Relaxed structures: CaMgGe

In CaMgGe, every Mg atom was replaced by Cu or Cd. Each began in the structure of CaMgGe, and the atoms and the lattice relaxed within its symmetry.

CaMgGe (P4/nmm), relaxed in optPBE-vdW (VASP):
{"group": "P4/nmm", "origin": 2, "cell": {"a": 4.41, "c": 7.364}, "sites": [["Ca", "2c", 0.25, 0.25, 0.654], ["Ge", "2c", 0.25, 0.25, 0.2355], ["Mg", "2a", 0.25, 0.75, 0]]}

CaCuGe (P4/nmm), relaxed in r2SCAN (our DFT code):
{"group": "P4/nmm", "origin": 2, "cell": {"a": 4.203, "c": 6.755}, "sites": [["Ca", "2c", 0.25, 0.25, 0.6816], ["Cu", "2a", 0.25, 0.75, 0], ["Ge", "2c", 0.25, 0.25, 0.2013]]}

CaCuGe (P4/nmm), relaxed in PBEsol (our DFT code):
{"group": "P4/nmm", "origin": 2, "cell": {"a": 4.161, "c": 6.732}, "sites": [["Ca", "2c", 0.25, 0.25, 0.6797], ["Cu", "2a", 0.25, 0.75, 0], ["Ge", "2c", 0.25, 0.25, 0.2016]]}

CaCuGe (P4/nmm), relaxed in HSE06 (our DFT code):
{"group": "P4/nmm", "origin": 2, "cell": {"a": 4.23, "c": 6.82}, "sites": [["Ca", "2c", 0.25, 0.25, 0.6805], ["Cu", "2a", 0.25, 0.75, 0], ["Ge", "2c", 0.25, 0.25, 0.2018]]}

CaCuGe (P4/nmm), relaxed in HSEsol (our DFT code):
{"group": "P4/nmm", "origin": 2, "cell": {"a": 4.183, "c": 6.739}, "sites": [["Ca", "2c", 0.25, 0.25, 0.6805], ["Cu", "2a", 0.25, 0.75, 0], ["Ge", "2c", 0.25, 0.25, 0.2007]]}

CaCdGe (P4/nmm), relaxed in optPBE-vdW (VASP):
{"group": "P4/nmm", "origin": 2, "cell": {"a": 4.436, "c": 7.427}, "sites": [["Ca", "2c", 0.25, 0.25, 0.6664], ["Cd", "2a", 0.25, 0.75, 0], ["Ge", "2c", 0.25, 0.25, 0.2533]]}

CaCdGe (P4/nmm), relaxed in HSE06 (our DFT code):
{"group": "P4/nmm", "origin": 2, "cell": {"a": 4.42, "c": 7.382}, "sites": [["Ca", "2c", 0.25, 0.25, 0.6636], ["Cd", "2a", 0.25, 0.75, 0], ["Ge", "2c", 0.25, 0.25, 0.2459]]}

CaCdGe (P4/nmm), relaxed in HSEsol (our DFT code):
{"group": "P4/nmm", "origin": 2, "cell": {"a": 4.366, "c": 7.298}, "sites": [["Ca", "2c", 0.25, 0.25, 0.6644], ["Cd", "2a", 0.25, 0.75, 0], ["Ge", "2c", 0.25, 0.25, 0.2455]]}

CaCdGe (P4/nmm), held on the lattice of CaMgGe, relaxed in r2SCAN (our DFT code):
{"group": "P4/nmm", "origin": 2, "cell": {"a": 4.403, "c": 7.303}, "sites": [["Ca", "2c", 0.25, 0.25, 0.665], ["Cd", "2a", 0.25, 0.75, 0], ["Ge", "2c", 0.25, 0.25, 0.2475]]}

CaCdGe (P4/nmm), held on the lattice of CaMgGe, relaxed in PBEsol (our DFT code):
{"group": "P4/nmm", "origin": 2, "cell": {"a": 4.368, "c": 7.29}, "sites": [["Ca", "2c", 0.25, 0.25, 0.666], ["Cd", "2a", 0.25, 0.75, 0], ["Ge", "2c", 0.25, 0.25, 0.2479]]}

CaCdGe (P4/nmm), held on the lattice of CaMgGe, relaxed in HSE06 (our DFT code):
{"group": "P4/nmm", "origin": 2, "cell": {"a": 4.411, "c": 7.343}, "sites": [["Ca", "2c", 0.25, 0.25, 0.6635], ["Cd", "2a", 0.25, 0.75, 0], ["Ge", "2c", 0.25, 0.25, 0.2463]]}

CaCdGe (P4/nmm), held on the lattice of CaMgGe, relaxed in HSEsol (our DFT code):
{"group": "P4/nmm", "origin": 2, "cell": {"a": 4.376, "c": 7.282}, "sites": [["Ca", "2c", 0.25, 0.25, 0.6646], ["Cd", "2a", 0.25, 0.75, 0], ["Ge", "2c", 0.25, 0.25, 0.2454]]}
